Relaxed structures: Sc2C

Superlattices of Sc2C and Hf2C were built with (11-20) interfaces. Each has n planes of Sc and then n of Hf, and n was varied. Each stands free: its atoms and lattice relaxed, so the two kinds of layer share one in-plane lattice. The two pure crystals are given unstrained, in the same structure.

Sc2C (P-3m1), relaxed in SOGGA (VASP):
{"group": "P-3m1", "cell": {"a": 3.286, "c": 5.622}, "sites": [["C", "1a", 0, 0, 0], ["Sc", "2d", "1/3", "2/3", 0.2176]]}

Sc2C (P-3m1), relaxed in BLYP (SIESTA):
{"group": "P-3m1", "cell": {"a": 3.359, "c": 5.699}, "sites": [["C", "1a", 0, 0, 0], ["Sc", "2d", "1/3", "2/3", 0.2171]]}

Hf2C (P-3m1), relaxed in SOGGA (VASP):
{"group": "P-3m1", "cell": {"a": 3.242, "c": 5.265}, "sites": [["C", "1a", 0, 0, 0], ["Hf", "2d", "1/3", "2/3", 0.2375]]}

Hf2C (P-3m1), relaxed in BLYP (SIESTA):
{"group": "P-3m1", "cell": {"a": 3.319, "c": 5.356}, "sites": [["C", "1a", 0, 0, 0], ["Hf", "2d", "1/3", "2/3", 0.2384]]}
